Relaxed structures: RhGaSb

Films of RhGaSb with (110) faces were cut to different thicknesses. Each has the bulk's composition, and bare surfaces. Indices refer to the conventional cell of the ordered crystal (F-43m). The in-plane lattice was held at the bulk's, and all atoms relaxed.

The (110) surface of RhGaSb (F-43m), 4.3 Å film, relaxed in r2SCAN (VASP):
6
Lattice="6.1252 0 0 0 4.3312 0 0 0 15.1567" pbc="T T F"
Sb 1.669 0 6.163
Rh 3.201 2.166 6.819
Ga 4.317 0 7.007
Ga 1.255 2.166 8.15
Rh 0.138 0 8.338
Sb 4.732 2.166 8.993

The (110) surface of RhGaSb (F-43m), 4.3 Å film, relaxed in PBEsol (GPAW):
6
Lattice="6.1064 0 0 0 4.3179 0 0 0 15.1567" pbc="T T F"
Sb 1.644 0 6.198
Rh 3.18 2.159 6.79
Ga 4.335 0 6.947
Ga 1.282 2.159 8.209
Rh 0.127 0 8.367
Sb 4.698 2.159 8.959

The (110) surface of RhGaSb (F-43m), 6.5 Å film, relaxed in r2SCAN (VASP):
9
Lattice="6.1252 0 0 0 4.3312 0 0 0 17.3134" pbc="T T F"
Sb 1.519 0 6.379
Ga 4.494 0 6.63
Rh 3.05 2.166 6.609
Rh 0.131 0 8.657
Ga 1.582 2.166 8.657
Sb 4.661 2.166 8.657
Ga 4.494 0 10.684
Rh 3.05 2.166 10.705
Sb 1.519 0 10.934

The (110) surface of RhGaSb (F-43m), 6.5 Å film, relaxed in PBEsol (GPAW):
9
Lattice="6.1064 0 0 0 4.3179 0 0 0 17.3134" pbc="T T F"
Sb 1.514 0 6.395
Ga 4.482 0 6.622
Rh 3.039 2.159 6.609
Rh 0.128 0 8.657
Ga 1.58 2.159 8.657
Sb 4.648 2.159 8.657
Ga 4.482 0 10.692
Rh 3.039 2.159 10.704
Sb 1.514 0 10.919

The (110) surface of RhGaSb (F-43m), 8.6 Å film, relaxed in r2SCAN (VASP):
12
Lattice="6.1252 0 0 0 4.3312 0 0 0 19.47" pbc="T T F"
Sb 1.541 0 6.266
Ga 4.43 0 6.738
Rh 3.054 2.166 6.661
Rh 0.104 0 8.57
Ga 1.531 2.166 8.585
Sb 4.653 2.166 8.716
Sb 1.59 0 10.754
Ga 4.594 0 10.885
Rh 3.167 2.166 10.9
Ga 1.367 2.166 12.732
Rh 6.116 0 12.809
Sb 4.604 2.166 13.204

The (110) surface of RhGaSb (F-43m), 8.6 Å film, relaxed in PBEsol (GPAW):
12
Lattice="6.1064 0 0 0 4.3179 0 0 0 19.47" pbc="T T F"
Sb 1.527 0 6.295
Ga 4.425 0 6.725
Rh 3.038 2.159 6.658
Rh 0.1 0 8.582
Ga 1.537 2.159 8.603
Sb 4.639 2.159 8.711
Sb 1.585 0 10.759
Ga 4.591 0 10.867
Rh 3.153 2.159 10.888
Ga 1.372 2.159 12.745
Rh 6.092 0 12.812
Sb 4.58 2.159 13.175

The (110) surface of RhGaSb (F-43m), 10.8 Å film, relaxed in r2SCAN (VASP):
15
Lattice="6.1252 0 0 0 4.3312 0 0 0 21.6267" pbc="T T F"
Sb 1.512 0 6.31
Rh 3.064 2.166 6.619
Ga 4.45 0 6.671
Rh 0.086 0 8.607
Ga 1.545 2.166 8.58
Sb 4.645 2.166 8.681
Sb 1.551 0 10.813
Ga 4.608 0 10.813
Rh 3.049 2.166 10.813
Sb 4.645 2.166 12.946
Rh 0.086 0 13.02
Ga 1.545 2.166 13.046
Ga 4.45 0 14.955
Rh 3.064 2.166 15.008
Sb 1.512 0 15.317

The (110) surface of RhGaSb (F-43m), 10.8 Å film, relaxed in PBEsol (GPAW):
15
Lattice="6.1064 0 0 0 4.3179 0 0 0 21.6267" pbc="T T F"
Sb 1.506 0 6.337
Rh 3.05 2.159 6.621
Ga 4.445 0 6.666
Rh 0.083 0 8.617
Ga 1.545 2.159 8.595
Sb 4.629 2.159 8.685
Sb 1.543 0 10.813
Ga 4.593 0 10.813
Rh 3.04 2.159 10.813
Sb 4.629 2.159 12.942
Rh 0.083 0 13.01
Ga 1.545 2.159 13.032
Ga 4.445 0 14.961
Rh 3.05 2.159 15.005
Sb 1.506 0 15.289
